Relaxed structures: TiMnCo6

Biaxial strain was applied to TiMnCo6 in the (001) plane. Positive strain is tensile. The atoms and the rest of the lattice relaxed, so that the only stress is the imposed one.

TiMnCo6 (P4/mmm), spin-polarized, relaxed in PBEsol (VASP):
{"group": "P4/mmm", "cell": {"a": 3.466, "c": 6.986}, "sites": [["Co", "1c", 0.5, 0.5, 0], ["Co", "1d", 0.5, 0.5, 0.5], ["Co", "4i", 0, 0.5, 0.262], ["Mn", "1b", 0, 0, 0.5], ["Ti", "1a", 0, 0, 0]]}

TiMnCo6 (P4/mmm), +0.5% biaxial strain in the (001) plane, spin-polarized, relaxed in PBEsol (VASP):
{"group": "P4/mmm", "cell": {"a": 3.484, "c": 6.954}, "sites": [["Co", "1c", 0.5, 0.5, 0], ["Co", "1d", 0.5, 0.5, 0.5], ["Co", "4i", 0, 0.5, 0.2619], ["Mn", "1b", 0, 0, 0.5], ["Ti", "1a", 0, 0, 0]]}

TiMnCo6 (P4/mmm), +1.5% biaxial strain in the (001) plane, spin-polarized, relaxed in PBEsol (VASP) (doubtful):
{"group": "P4/mmm", "cell": {"a": 3.518, "c": 6.942}, "sites": [["Co", "1c", 0.5, 0.5, 0], ["Co", "1d", 0.5, 0.5, 0.5], ["Co", "4i", 0, 0.5, 0.262], ["Mn", "1b", 0, 0, 0.5], ["Ti", "1a", 0, 0, 0]]}

TiMnCo6 (P4/mmm), +1.5% biaxial strain in the (001) plane, other dimensions held, spin-polarized, relaxed in PBEsol (VASP) (doubtful):
{"group": "P4/mmm", "cell": {"a": 3.518, "c": 6.986}, "sites": [["Co", "1c", 0.5, 0.5, 0], ["Co", "1d", 0.5, 0.5, 0.5], ["Co", "4i", 0, 0.5, 0.2621], ["Mn", "1b", 0, 0, 0.5], ["Ti", "1a", 0, 0, 0]]}
